Relaxed structures: SrCu2AsSb

In SrCu2AsSb, one Sb atom in 8 was replaced by Sn or Bi. All runs used one cell of 40 atoms, in which the atoms and the lattice relaxed.

SrCu2AsSb (P4/nmm), relaxed in PBEsol:
{"group": "P4/nmm", "origin": 2, "cell": {"a": 4.412, "c": 10.227}, "sites": [["As", "2b", 0.25, 0.75, 0.5], ["Cu", "2a", 0.25, 0.75, 0], ["Cu", "2c", 0.25, 0.25, 0.6105], ["Sb", "2c", 0.25, 0.25, 0.8632], ["Sr", "2c", 0.25, 0.25, 0.2605]]}

SrCu2AsSb (P4/nmm), relaxed in HSE06:
{"group": "P4/nmm", "origin": 2, "cell": {"a": 4.44, "c": 10.528}, "sites": [["As", "2b", 0.25, 0.75, 0.5], ["Cu", "2a", 0.25, 0.75, 0], ["Cu", "2c", 0.25, 0.25, 0.6142], ["Sb", "2c", 0.25, 0.25, 0.8626], ["Sr", "2c", 0.25, 0.25, 0.2604]]}

SrCu2AsSb (P4/nmm), relaxed in HISS:
{"group": "P4/nmm", "origin": 2, "cell": {"a": 4.42, "c": 10.555}, "sites": [["As", "2b", 0.25, 0.75, 0.5], ["Cu", "2a", 0.25, 0.75, 0], ["Cu", "2c", 0.25, 0.25, 0.6157], ["Sb", "2c", 0.25, 0.25, 0.8625], ["Sr", "2c", 0.25, 0.25, 0.2609]]}

Sn substituting for Sb in SrCu2AsSb (P4/nmm), 1 in 8, relaxed in r2SCAN:
{"group": "I4mm", "cell": {"a": 8.921, "c": 20.648}, "sites": [["As", "8d", 0, 0.2495, 0.75], ["As", "8d", 0, 0.2502, 0.25], ["Cu", "2a", 0, 0, 0.3046], ["Cu", "2a", 0, 0, 0.805], ["Cu", "4b", 0, 0.5, 0.3044], ["Cu", "8c", 0.2498, 0.2498, 0.6956], ["Cu", "8d", 0, 0.249, 0.4998], ["Cu", "8d", 0, 0.2501, 0.0003], ["Sb", "2a", 0, 0, 0.9317], ["Sb", "4b", 0, 0.5, 0.4316], ["Sb", "8c", 0.2496, 0.2496, 0.5683], ["Sn", "2a", 0, 0, 0.432], ["Sr", "2a", 0, 0, 0.1307], ["Sr", "2a", 0, 0, 0.6302], ["Sr", "4b", 0, 0.5, 0.1307], ["Sr", "8c", 0.249, 0.249, 0.8691]]}

Sn substituting for Sb in SrCu2AsSb (P4/nmm), 1 in 8, relaxed in PBEsol:
{"group": "I4mm", "cell": {"a": 8.824, "c": 20.458}, "sites": [["As", "8d", 0, 0.2495, 0.75], ["As", "8d", 0, 0.2501, 0.25], ["Cu", "2a", 0, 0, 0.3053], ["Cu", "2a", 0, 0, 0.8058], ["Cu", "4b", 0, 0.5, 0.3051], ["Cu", "8c", 0.2498, 0.2498, 0.6948], ["Cu", "8d", 0, 0.2499, 0.5], ["Cu", "8d", 0, 0.2502, 0.0003], ["Sb", "2a", 0, 0, 0.9317], ["Sb", "4b", 0, 0.5, 0.4315], ["Sb", "8c", 0.2497, 0.2497, 0.5683], ["Sn", "2a", 0, 0, 0.432], ["Sr", "2a", 0, 0, 0.1305], ["Sr", "2a", 0, 0, 0.6297], ["Sr", "4b", 0, 0.5, 0.1305], ["Sr", "8c", 0.2492, 0.2492, 0.8694]]}

Sn substituting for Sb in SrCu2AsSb (P4/nmm), 1 in 8, relaxed in HSE06:
{"group": "I4mm", "cell": {"a": 8.896, "c": 21.0}, "sites": [["As", "8d", 0, 0.2491, 0.7498], ["As", "8d", 0, 0.2502, 0.2501], ["Cu", "2a", 0, 0, 0.3072], ["Cu", "2a", 0, 0, 0.8075], ["Cu", "4b", 0, 0.5, 0.3065], ["Cu", "8c", 0.2496, 0.2496, 0.6933], ["Cu", "8d", 0, 0.2503, 0.0002], ["Cu", "8d", 0, 0.2518, 0.5004], ["Sb", "2a", 0, 0, 0.9314], ["Sb", "4b", 0, 0.5, 0.431], ["Sb", "8c", 0.2497, 0.2497, 0.5684], ["Sn", "2a", 0, 0, 0.4332], ["Sr", "2a", 0, 0, 0.1304], ["Sr", "2a", 0, 0, 0.6291], ["Sr", "4b", 0, 0.5, 0.1303], ["Sr", "8c", 0.248, 0.248, 0.8692]]}

Bi substituting for Sb in SrCu2AsSb (P4/nmm), 1 in 8, relaxed in r2SCAN:
{"group": "I4mm", "cell": {"a": 8.942, "c": 20.681}, "sites": [["As", "8d", 0, 0.2489, 0.7497], ["As", "8d", 0, 0.2503, 0.2497], ["Bi", "2a", 0, 0, 0.434], ["Cu", "2a", 0, 0, 0.3021], ["Cu", "2a", 0, 0, 0.8051], ["Cu", "4b", 0, 0.5, 0.3031], ["Cu", "8c", 0.2499, 0.2499, 0.6956], ["Cu", "8d", 0, 0.2539, 0.9998], ["Cu", "8d", 0, 0.2633, 0.5024], ["Sb", "2a", 0, 0, 0.9326], ["Sb", "4b", 0, 0.5, 0.4294], ["Sb", "8c", 0.2495, 0.2495, 0.0686], ["Sr", "2a", 0, 0, 0.1306], ["Sr", "2a", 0, 0, 0.6297], ["Sr", "4b", 0, 0.5, 0.1317], ["Sr", "8c", 0.2487, 0.2487, 0.8687]]}

Bi substituting for Sb in SrCu2AsSb (P4/nmm), 1 in 8, relaxed in PBEsol:
{"group": "I4mm", "cell": {"a": 8.846, "c": 20.489}, "sites": [["As", "8d", 0, 0.2487, 0.7497], ["As", "8d", 0, 0.2501, 0.2497], ["Bi", "2a", 0, 0, 0.4346], ["Cu", "2a", 0, 0, 0.3033], ["Cu", "2a", 0, 0, 0.8061], ["Cu", "4b", 0, 0.5, 0.3035], ["Cu", "8c", 0.2499, 0.2499, 0.6948], ["Cu", "8d", 0, 0.2547, 0.9998], ["Cu", "8d", 0, 0.264, 0.5024], ["Sb", "2a", 0, 0, 0.9331], ["Sb", "4b", 0, 0.5, 0.4289], ["Sb", "8c", 0.2494, 0.2494, 0.0686], ["Sr", "2a", 0, 0, 0.1303], ["Sr", "2a", 0, 0, 0.6293], ["Sr", "4b", 0, 0.5, 0.1314], ["Sr", "8c", 0.2487, 0.2487, 0.869]]}

Bi substituting for Sb in SrCu2AsSb (P4/nmm), 1 in 8, relaxed in HSE06:
{"group": "I4mm", "cell": {"a": 8.901, "c": 21.084}, "sites": [["As", "8d", 0, 0.2486, 0.7497], ["As", "8d", 0, 0.2506, 0.2498], ["Bi", "2a", 0, 0, 0.4334], ["Cu", "2a", 0, 0, 0.3045], ["Cu", "2a", 0, 0, 0.8076], ["Cu", "4b", 0, 0.5, 0.3059], ["Cu", "8c", 0.2498, 0.2498, 0.6931], ["Cu", "8d", 0, 0.2525, 0.9998], ["Cu", "8d", 0, 0.2616, 0.5023], ["Sb", "2a", 0, 0, 0.9319], ["Sb", "4b", 0, 0.5, 0.4296], ["Sb", "8c", 0.2494, 0.2494, 0.0689], ["Sr", "2a", 0, 0, 0.1306], ["Sr", "2a", 0, 0, 0.629], ["Sr", "4b", 0, 0.5, 0.1312], ["Sr", "8c", 0.2484, 0.2484, 0.869]]}

Bi substituting for Sb in SrCu2AsSb (P4/nmm), 1 in 8, relaxed in HISS:
{"group": "I4mm", "cell": {"a": 8.859, "c": 21.149}, "sites": [["As", "8d", 0, 0.2486, 0.7496], ["As", "8d", 0, 0.2507, 0.2498], ["Bi", "2a", 0, 0, 0.4332], ["Cu", "2a", 0, 0, 0.3053], ["Cu", "2a", 0, 0, 0.8084], ["Cu", "4b", 0, 0.5, 0.3067], ["Cu", "8c", 0.2498, 0.2498, 0.6922], ["Cu", "8d", 0, 0.2524, 0.9998], ["Cu", "8d", 0, 0.2617, 0.5023], ["Sb", "2a", 0, 0, 0.9318], ["Sb", "4b", 0, 0.5, 0.4296], ["Sb", "8c", 0.2494, 0.2494, 0.069], ["Sr", "2a", 0, 0, 0.131], ["Sr", "2a", 0, 0, 0.6291], ["Sr", "4b", 0, 0.5, 0.1313], ["Sr", "8c", 0.2484, 0.2484, 0.8687]]}
